Relaxed structures: CoNiAuAgSn4

In CoNiAuAgSn4, every Ni atom was replaced by Cu, Pd or Pt. Each began in the structure of CoNiAuAgSn4, and the atoms and the lattice relaxed within its symmetry.

CoNiAuAgSn4 (Cm), relaxed in PBEsol:
{"group": "Cm", "cell": {"a": 12.724, "b": 4.087, "c": 7.087, "beta": 123.85}, "sites": [["Ag", "2a", 0.0019, 0, 0.0004], ["Au", "2a", 0.4981, 0, 0.4991], ["Co", "2a", 0.2502, 0.5, 0.7508], ["Ni", "2a", 0.2496, 0, 0.2494], ["Sn", "2a", 0.1462, 0, 0.8085], ["Sn", "2a", 0.1477, 0.5, 0.3193], ["Sn", "2a", 0.3522, 0, 0.6891], ["Sn", "2a", 0.3541, 0.5, 0.1835]]}

CoCuAuAgSn4 (Cm), spin-polarized, relaxed in r2SCAN:
{"group": "Cm", "cell": {"a": 12.932, "b": 4.13, "c": 7.258, "beta": 124.0}, "sites": [["Ag", "2a", 0.006, 0, 0.0011], ["Au", "2a", 0.4937, 0, 0.4969], ["Co", "2a", 0.2511, 0.5, 0.7527], ["Cu", "2a", 0.2487, 0, 0.2479], ["Sn", "2a", 0.144, 0.5, 0.328], ["Sn", "2a", 0.1442, 0, 0.7994], ["Sn", "2a", 0.3529, 0, 0.6953], ["Sn", "2a", 0.3594, 0.5, 0.1787]]}

CoPdAuAgSn4 (Cm), relaxed in r2SCAN:
{"group": "Cm", "cell": {"a": 13.041, "b": 4.143, "c": 7.239, "beta": 123.44}, "sites": [["Ag", "2a", 0.002, 0, 0.9924], ["Au", "2a", 0.4978, 0, 0.5054], ["Co", "2a", 0.2494, 0, 0.2508], ["Pd", "2a", 0.2514, 0.5, 0.7505], ["Sn", "2a", 0.1371, 0, 0.4583], ["Sn", "2a", 0.15, 0.5, 0.993], ["Sn", "2a", 0.3529, 0.5, 0.5073], ["Sn", "2a", 0.3595, 0, 0.0422]]}

CoPtAuAgSn4 (Cm), relaxed in r2SCAN:
{"group": "Cm", "cell": {"a": 13.037, "b": 4.167, "c": 7.256, "beta": 123.59}, "sites": [["Ag", "2a", 0.0038, 0, 0.9945], ["Au", "2a", 0.4959, 0, 0.5039], ["Co", "2a", 0.2498, 0, 0.2506], ["Pt", "2a", 0.2512, 0.5, 0.7505], ["Sn", "2a", 0.1398, 0, 0.4619], ["Sn", "2a", 0.15, 0.5, 0.9938], ["Sn", "2a", 0.3521, 0.5, 0.5063], ["Sn", "2a", 0.3574, 0, 0.0384]]}

CoPtAuAgSn4 (Cm), held on the lattice of CoNiAuAgSn4, relaxed in PBEsol:
{"group": "Cm", "cell": {"a": 12.723, "b": 4.087, "c": 7.088, "beta": 123.85}, "sites": [["Ag", "2a", 0.4963, 0.5, 0.9847], ["Au", "2a", 0.0037, 0.5, 0.5151], ["Co", "2a", 0.2504, 0.5, 0.7507], ["Pt", "2a", 0.2487, 0, 0.2482], ["Sn", "2a", 0.1375, 0.5, 0.3171], ["Sn", "2a", 0.1462, 0, 0.8008], ["Sn", "2a", 0.353, 0, 0.6976], ["Sn", "2a", 0.3642, 0.5, 0.1858]]}

CoPtAuAgSn4 (Cm), held on the lattice of CoNiAuAgSn4, relaxed in r2SCAN:
{"group": "Cm", "cell": {"a": 12.816, "b": 4.11, "c": 7.133, "beta": 123.78}, "sites": [["Ag", "2a", 0.4962, 0.5, 0.9849], ["Au", "2a", 0.0038, 0.5, 0.5146], ["Co", "2a", 0.2505, 0.5, 0.7511], ["Pt", "2a", 0.2486, 0, 0.2478], ["Sn", "2a", 0.1395, 0.5, 0.3202], ["Sn", "2a", 0.1472, 0, 0.8015], ["Sn", "2a", 0.3515, 0, 0.6957], ["Sn", "2a", 0.3627, 0.5, 0.1843]]}
